Relaxed structures: NbMoW4CN5

In NbMoW4CN5, every Mo atom was replaced by Ti, Cr or Ta. Each began in the structure of NbMoW4CN5, and the atoms and the lattice relaxed within its symmetry.

NbMoW4CN5 (Pm), relaxed in r2SCAN+rVV10:
{"group": "Pm", "cell": {"a": 4.995, "b": 2.879, "c": 8.557, "beta": 90.06}, "sites": [["C", "1b", 0.8383, 0.5, 0.3359], ["Mo", "1a", 0.9941, 0, 0.834], ["N", "1a", 0.3301, 0, 0.3383], ["N", "1a", 0.3345, 0, 0.9947], ["N", "1a", 0.3375, 0, 0.6651], ["N", "1b", 0.8298, 0.5, 0.6624], ["N", "1b", 0.8329, 0.5, 0.0029], ["Nb", "1b", 0.4997, 0.5, 0.1668], ["W", "1a", 0.9975, 0, 0.1684], ["W", "1a", 0.9977, 0, 0.5003], ["W", "1b", 0.5032, 0.5, 0.8321], ["W", "1b", 0.5048, 0.5, 0.4991]]}

NbMoW4CN5 (Pm), relaxed in HSEsol:
{"group": "Pm", "cell": {"a": 4.953, "b": 2.854, "c": 8.485, "beta": 90.17}, "sites": [["C", "1b", 0.8382, 0.5, 0.3356], ["Mo", "1a", 0.9867, 0, 0.8349], ["N", "1a", 0.331, 0, 0.3377], ["N", "1a", 0.333, 0, 0.9947], ["N", "1a", 0.3371, 0, 0.6647], ["N", "1b", 0.832, 0.5, 0.6614], ["N", "1b", 0.8333, 0.5, 0.0043], ["Nb", "1b", 0.4992, 0.5, 0.1664], ["W", "1a", 0.9979, 0, 0.5003], ["W", "1a", 0.998, 0, 0.1685], ["W", "1b", 0.506, 0.5, 0.4994], ["W", "1b", 0.5076, 0.5, 0.832]]}

NbMoW4CN5 (Pm), relaxed in HSE06:
{"group": "Pm", "cell": {"a": 4.977, "b": 2.863, "c": 8.569, "beta": 90.52}, "sites": [["C", "1b", 0.8379, 0.5, 0.336], ["Mo", "1a", 0.9749, 0, 0.8376], ["N", "1a", 0.3303, 0, 0.995], ["N", "1a", 0.3313, 0, 0.3374], ["N", "1a", 0.3408, 0, 0.6599], ["N", "1b", 0.8311, 0.5, 0.0102], ["N", "1b", 0.8346, 0.5, 0.657], ["Nb", "1b", 0.4983, 0.5, 0.1665], ["W", "1a", 0.0014, 0, 0.4995], ["W", "1a", 0.9976, 0, 0.1702], ["W", "1b", 0.5077, 0.5, 0.4986], ["W", "1b", 0.5141, 0.5, 0.832]]}

NbTiW4CN5 (Pm), relaxed in PBEsol:
{"group": "Pm", "cell": {"a": 4.976, "b": 2.874, "c": 8.433, "beta": 90.05}, "sites": [["C", "1b", 0.8377, 0.5, 0.6645], ["N", "1a", 0.3304, 0, 0.6622], ["N", "1a", 0.331, 0, 0.0055], ["N", "1a", 0.3333, 0, 0.3322], ["N", "1b", 0.8319, 0.5, 0.334], ["N", "1b", 0.8344, 0.5, 0.0012], ["Nb", "1b", 0.5002, 0.5, 0.8339], ["Ti", "1a", 0.0006, 0, 0.167], ["W", "1a", 0.9982, 0, 0.8349], ["W", "1a", 0.9995, 0, 0.4977], ["W", "1b", 0.5003, 0.5, 0.1671], ["W", "1b", 0.5026, 0.5, 0.4998]]}

NbTiW4CN5 (Pm), relaxed in r2SCAN+rVV10:
{"group": "Pm", "cell": {"a": 4.99, "b": 2.881, "c": 8.463, "beta": 90.04}, "sites": [["C", "1b", 0.8378, 0.5, 0.6643], ["N", "1a", 0.3304, 0, 0.6617], ["N", "1a", 0.331, 0, 0.0056], ["N", "1a", 0.3332, 0, 0.3326], ["N", "1b", 0.8319, 0.5, 0.3346], ["N", "1b", 0.8345, 0.5, 0.0009], ["Nb", "1b", 0.5006, 0.5, 0.8339], ["Ti", "1a", 0.0009, 0, 0.1669], ["W", "1a", 0.9977, 0, 0.8345], ["W", "1a", 0.9991, 0, 0.4981], ["W", "1b", 0.4996, 0.5, 0.1673], ["W", "1b", 0.5032, 0.5, 0.4997]]}

NbTiW4CN5 (Pm), relaxed in HSEsol:
{"group": "Pm", "cell": {"a": 4.952, "b": 2.86, "c": 8.378, "beta": 90.04}, "sites": [["C", "1b", 0.8376, 0.5, 0.6644], ["N", "1a", 0.3307, 0, 0.6622], ["N", "1a", 0.3311, 0, 0.0054], ["N", "1a", 0.3328, 0, 0.3325], ["N", "1b", 0.832, 0.5, 0.3344], ["N", "1b", 0.8345, 0.5, 0.0009], ["Nb", "1b", 0.5005, 0.5, 0.834], ["Ti", "1a", 0.0011, 0, 0.1668], ["W", "1a", 0.9981, 0, 0.8348], ["W", "1a", 0.9994, 0, 0.4977], ["W", "1b", 0.4995, 0.5, 0.1672], ["W", "1b", 0.5025, 0.5, 0.4997]]}

NbTiW4CN5 (Pm), relaxed in HSE06:
{"group": "Pm", "cell": {"a": 4.978, "b": 2.875, "c": 8.422, "beta": 90.03}, "sites": [["C", "1b", 0.8376, 0.5, 0.6644], ["N", "1a", 0.3309, 0, 0.6621], ["N", "1a", 0.3312, 0, 0.0053], ["N", "1a", 0.3329, 0, 0.3325], ["N", "1b", 0.832, 0.5, 0.3347], ["N", "1b", 0.8342, 0.5, 0.0006], ["Nb", "1b", 0.5007, 0.5, 0.8339], ["Ti", "1a", 0.0012, 0, 0.1667], ["W", "1a", 0.9977, 0, 0.8346], ["W", "1a", 0.9992, 0, 0.498], ["W", "1b", 0.4995, 0.5, 0.1672], ["W", "1b", 0.503, 0.5, 0.4998]]}

NbCrW4CN5 (Pm), spin-polarized, relaxed in PBEsol:
{"group": "Pm", "cell": {"a": 4.963, "b": 2.867, "c": 8.405, "beta": 90.51}, "sites": [["C", "1b", 0.8424, 0.5, 0.336], ["Cr", "1a", 0.9708, 0, 0.8427], ["N", "1a", 0.33, 0, 0.9922], ["N", "1a", 0.3335, 0, 0.3372], ["N", "1a", 0.3434, 0, 0.6621], ["N", "1b", 0.8342, 0.5, 0.9982], ["N", "1b", 0.8346, 0.5, 0.6661], ["Nb", "1b", 0.5013, 0.5, 0.1645], ["W", "1a", 0.0028, 0, 0.5057], ["W", "1a", 0.9996, 0, 0.1647], ["W", "1b", 0.4979, 0.5, 0.8315], ["W", "1b", 0.5094, 0.5, 0.4991]]}

NbCrW4CN5 (Pm), spin-polarized, relaxed in r2SCAN+rVV10:
{"group": "Pm", "cell": {"a": 4.994, "b": 2.876, "c": 8.454, "beta": 90.38}, "sites": [["C", "1b", 0.8434, 0.5, 0.3359], ["Cr", "1a", 0.9623, 0, 0.8398], ["N", "1a", 0.3326, 0, 0.9952], ["N", "1a", 0.3356, 0, 0.338], ["N", "1a", 0.3424, 0, 0.6609], ["N", "1b", 0.8343, 0.5, 0.0017], ["N", "1b", 0.8356, 0.5, 0.6625], ["Nb", "1b", 0.5041, 0.5, 0.1653], ["W", "1a", 0.0006, 0, 0.1655], ["W", "1a", 0.0039, 0, 0.5038], ["W", "1b", 0.4944, 0.5, 0.832], ["W", "1b", 0.5107, 0.5, 0.4992]]}

NbCrW4CN5 (Pm), spin-polarized, relaxed in HSEsol:
{"group": "Pm", "cell": {"a": 4.968, "b": 2.855, "c": 8.381, "beta": 90.24}, "sites": [["C", "1b", 0.844, 0.5, 0.3355], ["Cr", "1a", 0.9569, 0, 0.8369], ["N", "1a", 0.3344, 0, 0.9981], ["N", "1a", 0.3367, 0, 0.3378], ["N", "1a", 0.3412, 0, 0.6607], ["N", "1b", 0.8353, 0.5, 0.003], ["N", "1b", 0.8355, 0.5, 0.6615], ["Nb", "1b", 0.5058, 0.5, 0.1656], ["W", "1a", 0.0026, 0, 0.1652], ["W", "1a", 0.0049, 0, 0.5032], ["W", "1b", 0.4925, 0.5, 0.8328], ["W", "1b", 0.5103, 0.5, 0.4996]]}

NbCrW4CN5 (Pm), spin-polarized, relaxed in HSE06:
{"group": "Pm", "cell": {"a": 4.999, "b": 2.87, "c": 8.433, "beta": 90.25}, "sites": [["C", "1b", 0.844, 0.5, 0.3356], ["Cr", "1a", 0.9563, 0, 0.8368], ["N", "1a", 0.3352, 0, 0.9986], ["N", "1a", 0.3371, 0, 0.3379], ["N", "1a", 0.3417, 0, 0.6599], ["N", "1b", 0.835, 0.5, 0.004], ["N", "1b", 0.8355, 0.5, 0.6607], ["Nb", "1b", 0.5063, 0.5, 0.1658], ["W", "1a", 0.0024, 0, 0.1656], ["W", "1a", 0.005, 0, 0.5028], ["W", "1b", 0.4907, 0.5, 0.8328], ["W", "1b", 0.5109, 0.5, 0.4995]]}

NbTaW4CN5 (Pm), relaxed in PBEsol:
{"group": "Pm", "cell": {"a": 4.996, "b": 2.889, "c": 8.539, "beta": 90.08}, "sites": [["C", "1b", 0.8369, 0.5, 0.6642], ["N", "1a", 0.3301, 0, 0.6628], ["N", "1a", 0.3331, 0, 0.0029], ["N", "1a", 0.3355, 0, 0.3351], ["N", "1b", 0.8313, 0.5, 0.3341], ["N", "1b", 0.8337, 0.5, 0.0006], ["Nb", "1b", 0.4984, 0.5, 0.8326], ["Ta", "1a", 0.0001, 0, 0.1671], ["W", "1a", 0.9994, 0, 0.8311], ["W", "1a", 0.9998, 0, 0.5014], ["W", "1b", 0.5005, 0.5, 0.1671], ["W", "1b", 0.5013, 0.5, 0.5009]]}

NbTaW4CN5 (Pm), relaxed in r2SCAN+rVV10:
{"group": "Pm", "cell": {"a": 5.01, "b": 2.897, "c": 8.561, "beta": 90.08}, "sites": [["C", "1b", 0.8372, 0.5, 0.6639], ["N", "1a", 0.33, 0, 0.6622], ["N", "1a", 0.333, 0, 0.0033], ["N", "1a", 0.3348, 0, 0.3353], ["N", "1b", 0.8318, 0.5, 0.3339], ["N", "1b", 0.8341, 0.5, 0.0009], ["Nb", "1b", 0.4989, 0.5, 0.8325], ["Ta", "1a", 0.9998, 0, 0.1671], ["W", "1a", 0.9989, 0, 0.5018], ["W", "1a", 0.9989, 0, 0.8308], ["W", "1b", 0.5003, 0.5, 0.1673], ["W", "1b", 0.5025, 0.5, 0.5009]]}

NbTaW4CN5 (Pm), relaxed in HSE06:
{"group": "Pm", "cell": {"a": 4.998, "b": 2.893, "c": 8.525, "beta": 90.11}, "sites": [["C", "1b", 0.837, 0.5, 0.6639], ["N", "1a", 0.3298, 0, 0.663], ["N", "1a", 0.3333, 0, 0.0022], ["N", "1a", 0.3348, 0, 0.336], ["N", "1b", 0.8317, 0.5, 0.3342], ["N", "1b", 0.8338, 0.5, 0.0003], ["Nb", "1b", 0.4989, 0.5, 0.8325], ["Ta", "1a", 0.9997, 0, 0.1671], ["W", "1a", 0.9989, 0, 0.5018], ["W", "1a", 0.9991, 0, 0.8312], ["W", "1b", 0.5005, 0.5, 0.1671], ["W", "1b", 0.5024, 0.5, 0.5007]]}
